Relaxed structures: CdS

In CdS, a fraction x of the S atoms was replaced by Se. Every composition used one cell of 8 atoms with 4 of these sites, and the atoms and the lattice relaxed.

Cd4SeS3 (P-43m), relaxed in PBE (VASP):
{"group": "P-43m", "cell": {"a": 5.999}, "sites": [["Cd", "4e", 0.2559, 0.2559, 0.2559], ["S", "3c", 0, 0.5, 0.5], ["Se", "1a", 0, 0, 0]]}
